Relaxed structures: ScCu2GaO4

In ScCu2GaO4, every Ga atom was replaced by Al or In. Each began in the structure of ScCu2GaO4, and the atoms and the lattice relaxed within its symmetry.

ScCu2InO4 (P312), held on the lattice of ScCu2GaO4, relaxed in PBEsol (VASP):
{"group": "P312", "cell": {"a": 5.357, "c": 11.387}, "sites": [["Cu", "6l", 0.3293, 0.0044, 0.2519], ["In", "1c", "1/3", "2/3", 0], ["In", "1d", "1/3", "2/3", 0.5], ["In", "1e", "2/3", "1/3", 0], ["O", "6l", 0.0002, 0.325, 0.0955], ["O", "6l", 0.3336, 0.0095, 0.4078], ["Sc", "1a", 0, 0, 0], ["Sc", "1b", 0, 0, 0.5], ["Sc", "1f", "2/3", "1/3", 0.5]]}
